Computed properties of W4Se3Te5 (P3m1)

The starting structure is that of WTe2 (P6_3/mmc), with 3/8 of the Te replaced by Se in one ordered arrangement.

The geometry is from rev-vdW-DF2 (VASP, 450 eV cutoff) under symmetry constraints. Single-point runs followed with the hybrid HSE06@PBE (GPAW) and r2SCAN+rVV10 (VASP).

Computing times, on virtual CPUs of a shared server
Method | k-points | One run
rev-vdW-DF2 (VASP) | 9×9×1 | not given
r2SCAN+rVV10 (VASP) | 9×9×1 | not given
HSE06@PBE (GPAW) | 5×5×1 | 2.2 min on 4 CPUs
One run is the wall time to compute the 12-atom cell from scratch, at fixed geometry with those k-points, plus any analysis of its bands, orbitals and charges, which differs between methods.

Spin-orbit coupling is left out of the properties listed below, though the crystal holds Te and W. In rev-vdW-DF2, the conduction edge lies off the points of symmetry and was only roughly located, which at times puts the electron mass 10% or more off.

The crystal is trigonal (P3m1). Its primitive cell in extended XYZ format, in Å:
12
Lattice="-1.7231 2.9846 0 -1.7231 -2.9846 0 0 0 27.4266" pbc="T T T"
Se -1.723 -0.995 12.112
Se -1.723 -0.995 25.641
Se -1.723 0.995 18.877
Te -1.723 0.995 1.477
Te -1.723 0.995 5.196
Te -1.723 -0.995 8.619
Te -1.723 0.995 15.384
Te -1.723 -0.995 22.148
W -1.723 -0.995 3.339
W -1.723 0.995 10.491
W -1.723 -0.995 17.255
W -1.723 0.995 24.019

Property | Method and value
Band gap (eV) | rev-vdW-DF2 gives 0.63, HSE06@PBE gives 1.05, r2SCAN+rVV10 gives 0.73
Formation energy (eV/atom) | rev-vdW-DF2 gives −0.214
Volume per atom (Å³) | rev-vdW-DF2 gives 23.51
Harmonic-mean electron mass (m_e) | rev-vdW-DF2 gives 0.484, r2SCAN+rVV10 gives 0.501
Harmonic-mean hole mass (m_e) | rev-vdW-DF2 gives 1.55, r2SCAN+rVV10 gives 1.52

In rev-vdW-DF2 the gap is indirect; the valence edge is mainly W d; the conduction edge is mainly W d.